Computed properties of ZrNbO4 (Pmc21)

ZrNbO4 was built from ZrTiO4 (Pmc21; itself made from ZrO2 by substitution) by replacing Ti by Nb.

PBE: plane-wave DFT (VASP), gave the structure
MACE-MPA-0: machine-learned potential, relaxed for itself

Computing times, on virtual CPUs of a shared server
Method | k-points | One run
PBE (VASP) | 9×6×4 | 4.6 min on 1 CPU
MACE-MPA-0 | n/a | under 1 s on 1 CPU
One run is the wall time to compute the 12-atom cell from scratch, at fixed geometry with those k-points, plus any analysis of its bands, orbitals and charges, which differs between methods.

Property | Method and value
Formation energy (eV/atom) | PBE gives −2.908, MACE-MPA-0 gives −2.992
Volume per atom (Å³) | PBE gives 11.58, MACE-MPA-0 gives 11.67
Bulk modulus (GPa) | MACE-MPA-0 gives 141

It has no band gap in PBE, and the states at the Fermi level are mainly Nb d.

At 0 K, MACE-MPA-0 finds no imaginary vibration in a supercell of 48 atoms.

The crystal is orthorhombic (Pmc21). Its primitive cell in extended XYZ format, in Å:
12
Lattice="3.3295 0 0 0 5.3995 0 0 0 7.7315" pbc="T T T"
O 0 4.698 0.817
O 1.665 4.75 2.835
O 1.665 0.649 6.7
O 0 0.701 4.683
O 1.665 1.898 3.025
O 0 2.048 1.084
O 0 3.352 4.95
O 1.665 3.501 6.891
Nb 0 4.823 6.362
Nb 0 0.576 2.496
Zr 1.665 2.092 5.206
Zr 1.665 3.307 1.34